Magnetic moments of MnB4O7 (Pmn21)

The starting structure is that of CaB4O7 (Pmn21), with Ca replaced by Mn.

VASP relaxed the atoms and the lattice in PBE+U, with PBE PAW potentials (B, O, Mn_pv), a 520 eV cutoff, Gaussian smearing of 0.05 eV, U = 3.9 eV on Mn d and 2×5×5 k-points along the computed cell's own vectors. r2SCAN was run once at that geometry, with no U, from the same starting spins. The spins are collinear and spin–orbit coupling is left out, so no moment has an orbital part. An atom's moment is the part within a sphere round it, so the atoms' moments needn't add up to the cell's. In a test, such moments on V to Ni lay typically 0.2 to 0.4 μB from measured ordered moments. In a test, a search of spin orders like the one below ended with antiparallel spins for three in four known antiferromagnets, and with parallel ones for seven in eight ferromagnets.

Computing times, on virtual CPUs of a shared Intel Xeon server
Method | k-points | Work | Runs | Total CPU time
PBE+U (VASP) | 2×5×5 | 1 cell of 24 atoms, relaxed | 5 | 41 min
r2SCAN (VASP) | 2×5×5 | 1 cell of 24 atoms, fixed geometry | 1 | 33 min
A total includes any relaxation, mostly from another method's geometry, and further runs for band edges, spin states, other properties or references, whose cells and meshes can differ.

The PBE+U formation energy is against the pure elements, each relaxed by the same method but with no U on Mn. It includes the fitted corrections of Wang et al. (2021) that the Materials Project uses: −0.687 eV for each O and −1.668 eV for each Mn. In a test on known compounds, such values lay typically 0.05 eV per atom from measured enthalpies, and over 0.18 in one case of ten. It doesn't show whether the crystal is stable against other compounds.

The crystal is orthorhombic, Pmn21 (No. 31), with a = 10.741 Å, b = 4.413 Å, c = 4.219 Å. These and the sites are of the conventional cell, and the computed one has 24 atoms.

Element | Site | Position | Spin moment in PBE+U (μB) | Spin moment in r2SCAN (μB)
B | 4b | 0.2512, 0.1740, 0.6221 | 0.00 | 0.00
B | 4b | 0.3790, 0.3306, 0.0950 | 0.00 | 0.00
O | 4b | 0.1391, 0.3509, 0.6797 | 0.02 | 0.02
O | 4b | 0.1336, 0.7314, 0.2593 | 0.01 | 0.02
O | 2a | 0, 0.7706, 0.7070 | 0.03 | 0.04
O | 4b | 0.2775, 0.1369, 0.2646 | 0.01 | 0.01
Mn | 2a | 0, 0.1452, 0.0097 | 4.67 | 4.61

Property | Method and value
Net spin moment of the 24-atom cell | PBE+U gives 10.00 μB, r2SCAN gives 10.00 μB
Formation energy | PBE+U gives −2.665 eV/atom
Volume | PBE+U gives 8.33 Å³ per atom

In PBE+U the state given has parallel spins, and a gap at the computed k-points. Its spins started with sizes of 5 μB on Mn. The crystal was first relaxed from a start with parallel spins, and one other pattern of signs was then tried at that geometry. The first state is the one given. The other had antiparallel spins that cancel, and lay within 1 meV per atom of Mn of it, above or below. So small a difference leaves the true order open. The relaxation kept the symmetry of the atoms and their starting spins. Any distortions of under 0.02 Å were then averaged out.